Crystal record: BaRhNiGa2 (I-4m2)

This crystal was built from SrRhNiGa2 (I-4m2) by replacing Sr by Ba.

We optimised the atoms and lattice with plane-wave r2SCAN in our DFT code, keeping the symmetry. For comparison we relaxed it with the hybrid HSE06 (our DFT code).

Computing times, on virtual CPUs of a shared AMD EPYC server
Method | k-points | One run
r2SCAN (our DFT code) | 10×10×10 | 88 s on 1 CPU
rSCAN (GPAW) | 10×10×10 | not given
TM (VASP) | 10×10×10 | not given
HSE06 (our DFT code) | 8×8×8 | 68 s on 6 CPUs
One run is the wall time to compute the 5-atom cell from scratch, at fixed geometry with those k-points, plus any analysis of its bands, orbitals and charges, which differs between methods.

The properties listed below are for a state with no moment on Ni. The plasma energy is the unscreened one, from the bands' slopes on the Fermi surface, which was sampled on a fine grid of its own, and not on the k-mesh. It is not the plasmon's energy, which is shifted by transitions between bands. Among metals that have been measured, Drude fits to optical data mostly come within 10% of such values for simple and noble metals. They are up to about 40% lower for transition metals and their compounds, and lower still for strongly correlated ones. The mean over directions is a root mean square. The resistivity is only the part that phonons cause in a perfect, ordered crystal, by the Boltzmann equation with harmonic phonons and no thermal expansion. In tests, half of 74 compounds measured 1.1 to 2 times r2SCAN's value, or 1.2 to 2.1 times PBEsol's, in part from their defects. A quarter measured more, carbides often several times as much, and a few about a third less than was computed. The mean over directions is the inverse of the mean conductivity, and is near a polycrystal's value. HSE06 tends to make a metal's bands too wide and its moments too large, so a GGA is often nearer to measurement.

The crystal is tetragonal (I-4m2). Its primitive cell in extended XYZ format, in Å:
5
Lattice="0 -4.1859 0 -4.1859 0 0 2.0929 -2.0929 -5.9052" pbc="T T T"
Ni 0 -2.093 -2.953
Ga -2.093 -2.093 -1.754
Ga 0 -4.186 -4.151
Ba 0 0 0
Rh -2.093 -4.186 -2.953

At 0 K, r2SCAN finds no imaginary vibration in a supercell of 135 atoms.

Method | Formation energy (eV/atom) | Volume per atom (Å³) | Resistivity from phonons at 300 K (mean over directions), in μΩ cm | Drude plasma energy (mean over directions), in eV
r2SCAN | −0.521 | 20.69 | 27.2 | 3.94
HSE06 | −0.554 | 20.75 | n/a | n/a

It has no band gap in r2SCAN. It has none in HSE06 either.